Relaxed structures: BeHg6Te7

In BeHg6Te7, every Hg atom was replaced by Mg, Zn or Cd. Each began in the structure of BeHg6Te7, and the atoms and the lattice relaxed within its symmetry.

BeHg6Te7 (R3), relaxed in HSE06 (VASP):
{"group": "R3", "cell": {"a": 11.984, "c": 11.119}, "sites": [["Be", "3a", 0, 0, 0.5693], ["Hg", "9b", 0.0521, 0.8116, 0.2494], ["Hg", "9b", 0.1481, 0.427, 0.5606], ["Te", "3a", 0, 0, 0.3481], ["Te", "9b", 0.0533, 0.8153, 0.9935], ["Te", "9b", 0.1589, 0.4551, 0.3074]]}

BeMg6Te7 (R3), relaxed in r2SCAN-L (VASP):
{"group": "R3", "cell": {"a": 11.805, "c": 10.956}, "sites": [["Be", "3a", 0, 0, 0.5697], ["Mg", "9b", 0.0523, 0.812, 0.245], ["Mg", "9b", 0.1458, 0.4276, 0.5646], ["Te", "3a", 0, 0, 0.3432], ["Te", "9b", 0.0517, 0.8132, 0.9919], ["Te", "9b", 0.1566, 0.4509, 0.3109]]}

BeMg6Te7 (R3), relaxed in HSE06 (VASP):
{"group": "R3", "cell": {"a": 11.846, "c": 10.988}, "sites": [["Be", "3a", 0, 0, 0.5696], ["Mg", "9b", 0.052, 0.8117, 0.2454], ["Mg", "9b", 0.1461, 0.4268, 0.5643], ["Te", "3a", 0, 0, 0.3444], ["Te", "9b", 0.0523, 0.8139, 0.992], ["Te", "9b", 0.1578, 0.452, 0.3104]]}

BeZn6Te7 (R3), relaxed in r2SCAN-L (VASP):
{"group": "R3", "cell": {"a": 11.329, "c": 10.499}, "sites": [["Be", "3a", 0, 0, 0.5712], ["Te", "3a", 0, 0, 0.3359], ["Te", "9b", 0.0504, 0.8125, 0.9901], ["Te", "9b", 0.1522, 0.4421, 0.3148], ["Zn", "9b", 0.0493, 0.8109, 0.2423], ["Zn", "9b", 0.144, 0.4261, 0.567]]}

BeZn6Te7 (R3), relaxed in HSE06 (VASP):
{"group": "R3", "cell": {"a": 11.348, "c": 10.513}, "sites": [["Be", "3a", 0, 0, 0.5704], ["Te", "3a", 0, 0, 0.3364], ["Te", "9b", 0.05, 0.812, 0.9905], ["Te", "9b", 0.1524, 0.4434, 0.3143], ["Zn", "9b", 0.0502, 0.811, 0.2428], ["Zn", "9b", 0.1445, 0.4275, 0.5669]]}

BeCd6Te7 (R3), relaxed in r2SCAN-L (VASP):
{"group": "R3", "cell": {"a": 12.027, "c": 11.16}, "sites": [["Be", "3a", 0, 0, 0.5693], ["Cd", "9b", 0.0531, 0.8128, 0.2476], ["Cd", "9b", 0.1466, 0.4259, 0.5622], ["Te", "3a", 0, 0, 0.3479], ["Te", "9b", 0.0534, 0.8149, 0.9928], ["Te", "9b", 0.1597, 0.4556, 0.3083]]}

BeCd6Te7 (R3), relaxed in HSE06 (VASP):
{"group": "R3", "cell": {"a": 12.001, "c": 11.133}, "sites": [["Be", "3a", 0, 0, 0.5695], ["Cd", "9b", 0.0526, 0.8124, 0.2472], ["Cd", "9b", 0.1461, 0.4261, 0.5625], ["Te", "3a", 0, 0, 0.3479], ["Te", "9b", 0.0528, 0.8145, 0.9926], ["Te", "9b", 0.1597, 0.455, 0.3086]]}

BeCd6Te7 (R3), held on the lattice of BeHg6Te7, relaxed in PBEsol (GPAW):
{"group": "R3", "cell": {"a": 11.918, "c": 11.038}, "sites": [["Be", "3a", 0, 0, 0.5696], ["Cd", "9b", 0.0524, 0.8123, 0.2469], ["Cd", "9b", 0.146, 0.4262, 0.5632], ["Te", "3a", 0, 0, 0.3461], ["Te", "9b", 0.0526, 0.8143, 0.9923], ["Te", "9b", 0.1587, 0.4537, 0.3091]]}

BeCd6Te7 (R3), held on the lattice of BeHg6Te7, relaxed in r2SCAN-L (VASP):
{"group": "R3", "cell": {"a": 12.107, "c": 11.234}, "sites": [["Be", "3a", 0, 0, 0.5694], ["Cd", "9b", 0.0529, 0.8125, 0.2472], ["Cd", "9b", 0.1465, 0.426, 0.5626], ["Te", "3a", 0, 0, 0.3477], ["Te", "9b", 0.0532, 0.8147, 0.9926], ["Te", "9b", 0.1598, 0.4553, 0.3086]]}

BeCd6Te7 (R3), held on the lattice of BeHg6Te7, relaxed in HSE06 (VASP):
{"group": "R3", "cell": {"a": 11.988, "c": 11.116}, "sites": [["Be", "3a", 0, 0, 0.5695], ["Cd", "9b", 0.0527, 0.8125, 0.2472], ["Cd", "9b", 0.1461, 0.426, 0.5626], ["Te", "3a", 0, 0, 0.3479], ["Te", "9b", 0.0528, 0.8146, 0.9926], ["Te", "9b", 0.1597, 0.4551, 0.3085]]}
